Relaxed structures: KLuTi2O6

In KLuTi2O6, every K atom was replaced by Na, Rb or Cs. Each began in the structure of KLuTi2O6, and the atoms and the lattice relaxed within its symmetry.

RbLuTi2O6 (Amm2), held on the lattice of KLuTi2O6, relaxed in PBE (VASP):
{"group": "Amm2", "cell": {"a": 7.719, "b": 5.519, "c": 5.708}, "sites": [["Lu", "2a", 0, 0, 0.922], ["O", "2a", 0, 0, 0.5428], ["O", "2b", 0.5, 0, 0.5084], ["O", "8f", 0.2171, 0.2443, 0.778], ["Rb", "2b", 0.5, 0, 0.0026], ["Ti", "4c", 0.2496, 0, 0.4849]]}
